Relaxed structures: TaMoC2

One point defect at a time was put into TaMoC2: C vacancy; Ta vacancy. The perfect cell has 36 atoms. Its lattice was held, and the atoms relaxed.

A neutral C vacancy in TaMoC2 (P-6m2), 36-atom cell, relaxed in PBEsol (VASP):
{"group": "R3m", "cell": {"a": 8.861, "c": 17.036}, "sites": [["C", "3a", 0, 0, 0.1416], ["C", "3a", 0, 0, 0.3023], ["C", "3a", 0, 0, 0.476], ["C", "3a", 0, 0, 0.635], ["C", "3a", 0, 0, 0.8105], ["C", "18c", 0, 0.3318, 0.1424], ["C", "18c", 0.0009, 0.3306, 0.9687], ["Mo", "9b", 0.1089, 0.5545, 0.554], ["Mo", "9b", 0.1092, 0.5546, 0.2222], ["Mo", "9b", 0.1107, 0.2214, 0.2225], ["Ta", "9b", 0.1077, 0.5539, 0.7237], ["Ta", "9b", 0.1108, 0.2216, 0.3887], ["Ta", "9b", 0.1111, 0.2222, 0.7219]]}

A neutral Ta vacancy in TaMoC2 (P-6m2), 36-atom cell, relaxed in PBEsol (VASP):
{"group": "R3m", "cell": {"a": 8.861, "c": 17.036}, "sites": [["C", "9b", 0.2144, 0.4288, 0.922], ["C", "9b", 0.2158, 0.4316, 0.7445], ["C", "9b", 0.2195, 0.1098, 0.412], ["C", "9b", 0.2205, 0.1103, 0.5859], ["C", "9b", 0.2211, 0.4421, 0.4157], ["C", "9b", 0.2218, 0.4436, 0.5871], ["Mo", "3a", 0, 0, 0.0054], ["Mo", "3a", 0, 0, 0.3288], ["Mo", "3a", 0, 0, 0.6666], ["Mo", "18c", 0.0019, 0.3344, 0.3332], ["Ta", "3a", 0, 0, 0.4978], ["Ta", "3a", 0, 0, 0.8352], ["Ta", "18c", 0.0094, 0.337, 0.8331]]}
